Relaxed structures: IrRh2Al3

One point defect at a time was put into IrRh2Al3: Rh-on-Al antisite (next to 2 Ir and 6 Rh); Al-on-Ir antisite; C interstitial. The perfect cell has 24 atoms. Its lattice was held, and the atoms relaxed.

IrRh2Al3 (Cmmm), relaxed in LDA (VASP):
{"group": "Cmmm", "cell": {"a": 4.192, "b": 12.564, "c": 2.96}, "sites": [["Al", "2b", 0, 0.5, 0], ["Al", "4i", 0, 0.1677, 0], ["Ir", "2d", 0, 0, 0.5], ["Rh", "4j", 0, 0.3331, 0.5]]}

A neutral Rh-on-Al antisite (next to 2 Ir and 6 Rh) in IrRh2Al3 (Cmmm), 24-atom cell, relaxed in LDA (VASP):
24
Lattice="-4.1924 0 5.9206 -2.0962 -6.282 2.9603 4.1923 0 5.9205" pbc="T T T"
Al -2.051 -4.125 2.956
Rh 0 -2.109 2.96
Al -2.071 -0.045 2.954
Al 2.071 -0.045 2.967
Ir -2.106 -6.245 4.416
Rh 0.009 -4.232 4.479
Rh -2.15 -2.095 4.468
Al -2.096 -4.173 5.921
Al 0 -2.107 5.854
Al -2.096 0 5.921
Al -4.193 -2.107 5.987
Ir -2.086 -6.245 7.425
Rh -4.202 -4.232 7.362
Rh 0.003 -4.186 7.408
Rh -2.043 -2.095 7.373
Rh 2.048 -2.097 7.372
Al 0 -6.261 8.881
Al -2.142 -4.125 8.885
Al 0 -2.107 8.881
Ir -2.091 -6.277 10.363
Rh -0.003 -4.186 10.353
Rh -2.048 -2.097 10.39
Al -2.096 -4.193 11.841
Ir -2.102 -6.277 13.319

A neutral Al-on-Ir antisite in IrRh2Al3 (Cmmm), 24-atom cell, relaxed in LDA (VASP):
{"group": "C2/m", "cell": {"a": 7.255, "b": 12.564, "c": 7.254, "beta": 109.4}, "sites": [["Al", "2b", 0, 0.5, 0], ["Al", "4i", 0.1147, 0, 0.8703], ["Al", "4i", 0.1288, 0.5, 0.3863], ["Al", "8j", 0.1252, 0.1679, 0.3753], ["Al", "8j", 0.1278, 0.3275, 0.8714], ["Ir", "2c", 0, 0, 0.5], ["Ir", "4i", 0.243, 0.5, 0.7587], ["Rh", "4g", 0, 0.1673, 0], ["Rh", "4h", 0, 0.333, 0.5], ["Rh", "8j", 0.2456, 0.3373, 0.2477]]}

A neutral C interstitial in IrRh2Al3 (Cmmm), 24-atom cell, relaxed in LDA (VASP):
25
Lattice="-4.1924 0 5.9206 -2.0962 -6.282 2.9603 4.1923 0 5.9205" pbc="T T T"
Ir -0.016 -0.029 1.504
Al -2.082 -4.213 2.949
Al 0.019 -2.128 2.964
Rh -2.076 -2.151 4.418
Ir 0.025 -0.035 4.426
Rh 0.021 -4.205 4.455
Al -2.044 -4.187 5.923
Al 0.021 -2.149 5.915
Al -2.319 -0.27 5.896
Rh -4.177 -4.201 7.39
Rh 0.053 -4.202 7.379
Rh -2.076 -2.114 7.4
Rh 2.11 -2.109 7.403
Ir 0.026 -0.028 7.41
Al 0.028 -6.278 8.892
C -3.129 -5.24 8.878
Al -1.809 -3.96 8.908
Al 0.058 -2.105 8.876
Al -2.105 -0.024 8.873
Al 2.088 -0.034 8.884
Ir -0.023 -0.018 10.33
Rh 0.064 -4.208 10.391
Rh -2.081 -2.071 10.382
Al -2.046 -4.172 11.843
Al -0.016 -2.156 11.848
